Relaxed structures: Te2O3F2

Biaxial strain was applied to Te2O3F2 in the (001) plane. Positive strain is tensile. The atoms and the rest of the lattice relaxed, so that the only stress is the imposed one.

Te2O3F2 (P-1), relaxed in BEEF-vdW (VASP):
{"group": "P-1", "cell": {"a": 5.379, "b": 6.383, "c": 7.21, "alpha": 99.89, "beta": 108.79, "gamma": 92.28}, "sites": [["F", "2i", 0.1687, 0.4387, 0.7109], ["F", "2i", 0.4182, 0.7913, 0.5397], ["O", "2i", 0.0419, 0.8605, 0.7213], ["O", "2i", 0.1443, 0.6786, 0.0652], ["O", "2i", 0.3868, 0.1533, 0.0653], ["Te", "2i", 0.0945, 0.4049, 0.2016], ["Te", "2i", 0.3768, 0.0107, 0.7655]]}

Te2O3F2 (P-1), relaxed in HSE06+D3(BJ) (our DFT code):
{"group": "P-1", "cell": {"a": 5.104, "b": 6.191, "c": 6.86, "alpha": 98.66, "beta": 110.23, "gamma": 92.82}, "sites": [["F", "2i", 0.1708, 0.4544, 0.7091], ["F", "2i", 0.3983, 0.7999, 0.5285], ["O", "2i", 0.0206, 0.8682, 0.7088], ["O", "2i", 0.1405, 0.6828, 0.0655], ["O", "2i", 0.3857, 0.1494, 0.0677], ["Te", "2i", 0.1142, 0.4036, 0.212], ["Te", "2i", 0.3691, 0.0251, 0.7589]]}

Te2O3F2 (P-1), -1% biaxial strain in the (001) plane, relaxed in r2SCAN+D3(BJ) (our DFT code):
{"group": "P-1", "cell": {"a": 5.058, "b": 6.179, "c": 6.871, "alpha": 98.36, "beta": 110.33, "gamma": 92.64}, "sites": [["F", "2i", 0.1753, 0.4583, 0.7086], ["F", "2i", 0.3926, 0.801, 0.5256], ["O", "2i", 0.0114, 0.8734, 0.7062], ["O", "2i", 0.1406, 0.6843, 0.0648], ["O", "2i", 0.3875, 0.1519, 0.0694], ["Te", "2i", 0.1193, 0.4031, 0.2136], ["Te", "2i", 0.3665, 0.0281, 0.7569]]}

Te2O3F2 (P-1), -1% biaxial strain in the (001) plane, relaxed in rVV10 (our DFT code):
{"group": "P-1", "cell": {"a": 5.119, "b": 6.125, "c": 6.943, "alpha": 99.04, "beta": 110.42, "gamma": 91.51}, "sites": [["F", "2i", 0.1832, 0.4429, 0.7027], ["F", "2i", 0.4066, 0.7891, 0.52], ["O", "2i", 0.0109, 0.8821, 0.6984], ["O", "2i", 0.1549, 0.6835, 0.0636], ["O", "2i", 0.3868, 0.1604, 0.0701], ["Te", "2i", 0.1164, 0.401, 0.2163], ["Te", "2i", 0.3716, 0.0341, 0.7543]]}

Te2O3F2 (P-1), -1% biaxial strain in the (001) plane, relaxed in r2SCAN+D4 (our DFT code):
{"group": "P-1", "cell": {"a": 5.067, "b": 6.185, "c": 6.878, "alpha": 98.37, "beta": 110.3, "gamma": 92.65}, "sites": [["F", "2i", 0.1749, 0.4579, 0.7087], ["F", "2i", 0.3933, 0.8009, 0.5261], ["O", "2i", 0.0123, 0.8729, 0.7066], ["O", "2i", 0.1405, 0.6842, 0.0648], ["O", "2i", 0.3875, 0.1518, 0.0692], ["Te", "2i", 0.1187, 0.4031, 0.2132], ["Te", "2i", 0.3666, 0.0276, 0.7571]]}

Te2O3F2 (P-1), -1% biaxial strain in the (001) plane, relaxed in HSE06+D3(BJ) (our DFT code):
{"group": "P-1", "cell": {"a": 5.053, "b": 6.13, "c": 6.881, "alpha": 98.65, "beta": 110.1, "gamma": 92.83}, "sites": [["F", "2i", 0.1724, 0.4539, 0.7094], ["F", "2i", 0.3986, 0.7995, 0.5296], ["O", "2i", 0.0174, 0.871, 0.7085], ["O", "2i", 0.1416, 0.6842, 0.064], ["O", "2i", 0.386, 0.1513, 0.0679], ["Te", "2i", 0.1172, 0.4036, 0.212], ["Te", "2i", 0.3707, 0.0277, 0.7596]]}

Te2O3F2 (P-1), +1% biaxial strain in the (001) plane, relaxed in r2SCAN+D3(BJ) (our DFT code):
{"group": "P-1", "cell": {"a": 5.16, "b": 6.304, "c": 6.827, "alpha": 98.36, "beta": 110.54, "gamma": 92.64}, "sites": [["F", "2i", 0.1723, 0.4593, 0.7079], ["F", "2i", 0.3921, 0.8018, 0.5235], ["O", "2i", 0.0178, 0.8678, 0.7068], ["O", "2i", 0.1382, 0.6817, 0.0678], ["O", "2i", 0.3869, 0.1481, 0.069], ["Te", "2i", 0.1132, 0.4032, 0.2137], ["Te", "2i", 0.3634, 0.0229, 0.7556]]}

Te2O3F2 (P-1), +1% biaxial strain in the (001) plane, relaxed in rVV10 (our DFT code):
{"group": "P-1", "cell": {"a": 5.222, "b": 6.248, "c": 6.893, "alpha": 98.99, "beta": 110.79, "gamma": 91.51}, "sites": [["F", "2i", 0.1786, 0.4445, 0.7025], ["F", "2i", 0.406, 0.7913, 0.518], ["O", "2i", 0.0162, 0.8763, 0.6976], ["O", "2i", 0.1523, 0.6814, 0.0667], ["O", "2i", 0.3862, 0.1564, 0.0697], ["Te", "2i", 0.1109, 0.4008, 0.2166], ["Te", "2i", 0.368, 0.0288, 0.7526]]}

Te2O3F2 (P-1), +1% biaxial strain in the (001) plane, relaxed in r2SCAN+D4 (our DFT code):
{"group": "P-1", "cell": {"a": 5.169, "b": 6.31, "c": 6.834, "alpha": 98.37, "beta": 110.51, "gamma": 92.65}, "sites": [["F", "2i", 0.1718, 0.459, 0.708], ["F", "2i", 0.3927, 0.8017, 0.524], ["O", "2i", 0.0186, 0.8673, 0.7072], ["O", "2i", 0.1381, 0.6815, 0.0678], ["O", "2i", 0.3869, 0.1479, 0.0688], ["Te", "2i", 0.1126, 0.4032, 0.2133], ["Te", "2i", 0.3636, 0.0223, 0.7558]]}

Te2O3F2 (P-1), +1% biaxial strain in the (001) plane, relaxed in HSE06+D3(BJ) (our DFT code):
{"group": "P-1", "cell": {"a": 5.155, "b": 6.254, "c": 6.841, "alpha": 98.66, "beta": 110.31, "gamma": 92.83}, "sites": [["F", "2i", 0.1693, 0.455, 0.7087], ["F", "2i", 0.3979, 0.8002, 0.5276], ["O", "2i", 0.0237, 0.8654, 0.7092], ["O", "2i", 0.1393, 0.6814, 0.067], ["O", "2i", 0.3855, 0.1475, 0.0674], ["Te", "2i", 0.1112, 0.4038, 0.2119], ["Te", "2i", 0.3675, 0.0223, 0.7582]]}

Te2O3F2 (P-1), +2% biaxial strain in the (001) plane, relaxed in r2SCAN+D3(BJ) (our DFT code) (doubtful):
{"group": "P-1", "cell": {"a": 5.211, "b": 6.367, "c": 6.809, "alpha": 98.34, "beta": 110.6, "gamma": 92.64}, "sites": [["F", "2i", 0.1709, 0.4597, 0.7075], ["F", "2i", 0.392, 0.802, 0.5227], ["O", "2i", 0.0211, 0.8651, 0.7075], ["O", "2i", 0.1369, 0.6802, 0.0692], ["O", "2i", 0.3867, 0.1463, 0.0687], ["Te", "2i", 0.1102, 0.4033, 0.2136], ["Te", "2i", 0.362, 0.0201, 0.755]]}

Te2O3F2 (P-1), +2% biaxial strain in the (001) plane, relaxed in rVV10 (our DFT code):
{"group": "P-1", "cell": {"a": 5.274, "b": 6.31, "c": 6.871, "alpha": 98.92, "beta": 110.91, "gamma": 91.51}, "sites": [["F", "2i", 0.1765, 0.4453, 0.7023], ["F", "2i", 0.4057, 0.7922, 0.5171], ["O", "2i", 0.019, 0.8736, 0.6976], ["O", "2i", 0.1509, 0.6802, 0.068], ["O", "2i", 0.386, 0.1545, 0.0694], ["Te", "2i", 0.1082, 0.4008, 0.2167], ["Te", "2i", 0.3664, 0.0261, 0.7517]]}

Te2O3F2 (P-1), +2% biaxial strain in the (001) plane, relaxed in BEEF-vdW (VASP):
{"group": "P-1", "cell": {"a": 5.487, "b": 6.511, "c": 7.161, "alpha": 99.69, "beta": 109.02, "gamma": 92.27}, "sites": [["F", "2i", 0.1655, 0.4416, 0.71], ["F", "2i", 0.415, 0.7916, 0.5377], ["O", "2i", 0.0467, 0.856, 0.7226], ["O", "2i", 0.1419, 0.6754, 0.0679], ["O", "2i", 0.3874, 0.1498, 0.0646], ["Te", "2i", 0.0898, 0.4046, 0.2016], ["Te", "2i", 0.3729, 0.0055, 0.7638]]}

Te2O3F2 (P-1), +2% biaxial strain in the (001) plane, relaxed in r2SCAN+D4 (our DFT code):
{"group": "P-1", "cell": {"a": 5.22, "b": 6.372, "c": 6.815, "alpha": 98.35, "beta": 110.58, "gamma": 92.65}, "sites": [["F", "2i", 0.1704, 0.4594, 0.7076], ["F", "2i", 0.3926, 0.8019, 0.5233], ["O", "2i", 0.022, 0.8646, 0.7079], ["O", "2i", 0.1369, 0.68, 0.0692], ["O", "2i", 0.3867, 0.1461, 0.0685], ["Te", "2i", 0.1096, 0.4033, 0.2133], ["Te", "2i", 0.3622, 0.0196, 0.7552]]}

Te2O3F2 (P-1), +2% biaxial strain in the (001) plane, relaxed in HSE06+D3(BJ) (our DFT code):
{"group": "P-1", "cell": {"a": 5.206, "b": 6.316, "c": 6.823, "alpha": 98.64, "beta": 110.37, "gamma": 92.83}, "sites": [["F", "2i", 0.1679, 0.4555, 0.7083], ["F", "2i", 0.3976, 0.8003, 0.5268], ["O", "2i", 0.027, 0.8626, 0.7099], ["O", "2i", 0.138, 0.6798, 0.0684], ["O", "2i", 0.3853, 0.1457, 0.0671], ["Te", "2i", 0.1083, 0.4039, 0.2117], ["Te", "2i", 0.3661, 0.0195, 0.7576]]}

Te2O3F2 (P-1), +2% biaxial strain in the (001) plane, other dimensions held, relaxed in r2SCAN+D3(BJ) (our DFT code):
{"group": "P-1", "cell": {"a": 5.212, "b": 6.367, "c": 6.869, "alpha": 98.52, "beta": 110.82, "gamma": 92.64}, "sites": [["F", "2i", 0.1696, 0.4582, 0.7091], ["F", "2i", 0.3926, 0.802, 0.5251], ["O", "2i", 0.0213, 0.8636, 0.7086], ["O", "2i", 0.1382, 0.6803, 0.0688], ["O", "2i", 0.3863, 0.1464, 0.068], ["Te", "2i", 0.1101, 0.4036, 0.2123], ["Te", "2i", 0.3625, 0.0192, 0.7563]]}

Te2O3F2 (P-1), +2% biaxial strain in the (001) plane, other dimensions held, relaxed in rVV10 (our DFT code):
{"group": "P-1", "cell": {"a": 5.274, "b": 6.31, "c": 6.938, "alpha": 99.18, "beta": 110.99, "gamma": 91.52}, "sites": [["F", "2i", 0.1752, 0.4435, 0.7036], ["F", "2i", 0.4069, 0.7923, 0.5195], ["O", "2i", 0.02, 0.872, 0.6993], ["O", "2i", 0.1519, 0.6803, 0.0677], ["O", "2i", 0.3857, 0.1548, 0.0689], ["Te", "2i", 0.1075, 0.4012, 0.215], ["Te", "2i", 0.3676, 0.0247, 0.7533]]}

Te2O3F2 (P-1), +2% biaxial strain in the (001) plane, other dimensions held, relaxed in r2SCAN+D4 (our DFT code):
{"group": "P-1", "cell": {"a": 5.22, "b": 6.372, "c": 6.876, "alpha": 98.52, "beta": 110.78, "gamma": 92.65}, "sites": [["F", "2i", 0.1691, 0.4579, 0.7092], ["F", "2i", 0.3931, 0.8018, 0.5256], ["O", "2i", 0.0222, 0.8631, 0.7091], ["O", "2i", 0.1381, 0.6801, 0.0688], ["O", "2i", 0.3863, 0.1463, 0.0677], ["Te", "2i", 0.1095, 0.4037, 0.2119], ["Te", "2i", 0.3627, 0.0187, 0.7565]]}

Te2O3F2 (P-1), +2% biaxial strain in the (001) plane, other dimensions held, relaxed in HSE06+D3(BJ) (our DFT code):
{"group": "P-1", "cell": {"a": 5.206, "b": 6.316, "c": 6.881, "alpha": 98.81, "beta": 110.6, "gamma": 92.83}, "sites": [["F", "2i", 0.1666, 0.454, 0.71], ["F", "2i", 0.3981, 0.8003, 0.5291], ["O", "2i", 0.0271, 0.8611, 0.711], ["O", "2i", 0.1392, 0.6799, 0.0681], ["O", "2i", 0.385, 0.1458, 0.0664], ["Te", "2i", 0.1083, 0.4044, 0.2105], ["Te", "2i", 0.3664, 0.0186, 0.7589]]}
